Relaxed structures: TiMo3Se2Te6

In TiMo3Se2Te6, every Ti atom was replaced by Zr, Sn or Hf. Each began in the structure of TiMo3Se2Te6, and the atoms and the lattice relaxed within its symmetry.

ZrMo3Se2Te6 (P3m1), held on the lattice of TiMo3Se2Te6, relaxed in r2SCAN+rVV10 (VASP):
{"group": "P3m1", "cell": {"a": 3.532, "c": 27.679}, "sites": [["Mo", "1b", "1/3", "2/3", 0.1164], ["Mo", "1c", "2/3", "1/3", 0.3712], ["Mo", "1c", "2/3", "1/3", 0.8786], ["Se", "1c", "2/3", "1/3", 0.0598], ["Se", "1c", "2/3", "1/3", 0.6955], ["Te", "1b", "1/3", "2/3", 0.3063], ["Te", "1b", "1/3", "2/3", 0.4363], ["Te", "1b", "1/3", "2/3", 0.8136], ["Te", "1b", "1/3", "2/3", 0.9435], ["Te", "1c", "2/3", "1/3", 0.182], ["Te", "1c", "2/3", "1/3", 0.5611], ["Zr", "1b", "1/3", "2/3", 0.6355]]}

ZrMo3Se2Te6 (P3m1), held on the lattice of TiMo3Se2Te6, relaxed in rev-vdW-DF2 (VASP):
{"group": "P3m1", "cell": {"a": 3.517, "c": 27.427}, "sites": [["Mo", "1b", "1/3", "2/3", 0.1165], ["Mo", "1c", "2/3", "1/3", 0.3708], ["Mo", "1c", "2/3", "1/3", 0.8787], ["Se", "1c", "2/3", "1/3", 0.0587], ["Se", "1c", "2/3", "1/3", 0.6974], ["Te", "1b", "1/3", "2/3", 0.3046], ["Te", "1b", "1/3", "2/3", 0.4373], ["Te", "1b", "1/3", "2/3", 0.8124], ["Te", "1b", "1/3", "2/3", 0.9449], ["Te", "1c", "2/3", "1/3", 0.1834], ["Te", "1c", "2/3", "1/3", 0.5592], ["Zr", "1b", "1/3", "2/3", 0.636]]}
